Relaxed structures: YAl2Si2

A uniaxial stress strained YAl2Si2 along [1-100]. Positive strain is tensile. Indices refer to the conventional cell of the ordered crystal (P-3m1). The atoms and the rest of the lattice relaxed, so that the only stress is the imposed one.

YAl2Si2 (P-3m1), relaxed in r2SCAN (VASP):
{"group": "P-3m1", "cell": {"a": 4.179, "c": 6.608}, "sites": [["Al", "2d", "1/3", "2/3", 0.6422], ["Si", "2d", "1/3", "2/3", 0.2617], ["Y", "1a", 0, 0, 0]]}

YAl2Si2 (P-3m1), -1.2% uniaxial strain along [1-100], relaxed in r2SCAN (VASP):
{"group": "C2/m", "cell": {"a": 7.152, "b": 4.191, "c": 6.632, "beta": 90.23}, "sites": [["Al", "4i", 0.1679, 0.5, 0.6411], ["Si", "4i", 0.1667, 0.5, 0.2615], ["Y", "2a", 0, 0, 0]]}

YAl2Si2 (P-3m1), -1.2% uniaxial strain along [1-100], relaxed in PBE (Quantum ESPRESSO):
{"group": "C2/m", "cell": {"a": 7.199, "b": 4.219, "c": 6.592, "beta": 90.24}, "sites": [["Al", "4i", 0.1679, 0.5, 0.6437], ["Si", "4i", 0.1668, 0.5, 0.2599], ["Y", "2a", 0, 0, 0]]}

YAl2Si2 (P-3m1), +1.2% uniaxial strain along [1-100], relaxed in r2SCAN (VASP):
{"group": "C2/m", "cell": {"a": 7.325, "b": 4.166, "c": 6.584, "beta": 90.25}, "sites": [["Al", "4i", 0.1657, 0.5, 0.3567], ["Si", "4i", 0.1665, 0.5, 0.7381], ["Y", "2a", 0, 0, 0]]}

YAl2Si2 (P-3m1), +1.2% uniaxial strain along [1-100], relaxed in PBE (Quantum ESPRESSO):
{"group": "C2/m", "cell": {"a": 7.374, "b": 4.193, "c": 6.544, "beta": 90.26}, "sites": [["Al", "4i", 0.1657, 0.5, 0.3541], ["Si", "4i", 0.1664, 0.5, 0.7398], ["Y", "2a", 0, 0, 0]]}

YAl2Si2 (P-3m1), +2.4% uniaxial strain along [1-100], relaxed in r2SCAN (VASP):
{"group": "C2/m", "cell": {"a": 7.412, "b": 4.151, "c": 6.566, "beta": 90.51}, "sites": [["Al", "4i", 0.165, 0.5, 0.3559], ["Si", "4i", 0.1662, 0.5, 0.738], ["Y", "2a", 0, 0, 0]]}

YAl2Si2 (P-3m1), +2.4% uniaxial strain along [1-100], relaxed in PBE (Quantum ESPRESSO):
{"group": "C2/m", "cell": {"a": 7.462, "b": 4.178, "c": 6.524, "beta": 90.53}, "sites": [["Al", "4i", 0.165, 0.5, 0.3531], ["Si", "4i", 0.1662, 0.5, 0.7397], ["Y", "2a", 0, 0, 0]]}

YAl2Si2 (P-3m1), +2.4% uniaxial strain along [1-100], other dimensions held, relaxed in r2SCAN (VASP):
{"group": "C2/m", "cell": {"a": 7.412, "b": 4.179, "c": 6.607, "beta": 90.0}, "sites": [["Al", "4i", 0.1649, 0.5, 0.3562], ["Si", "4i", 0.1664, 0.5, 0.7374], ["Y", "2a", 0, 0, 0]]}

YAl2Si2 (P-3m1), +2.4% uniaxial strain along [1-100], other dimensions held, relaxed in PBE (Quantum ESPRESSO):
{"group": "C2/m", "cell": {"a": 7.462, "b": 4.207, "c": 6.567, "beta": 90.0}, "sites": [["Al", "4i", 0.1648, 0.5, 0.3534], ["Si", "4i", 0.1664, 0.5, 0.739], ["Y", "2a", 0, 0, 0]]}
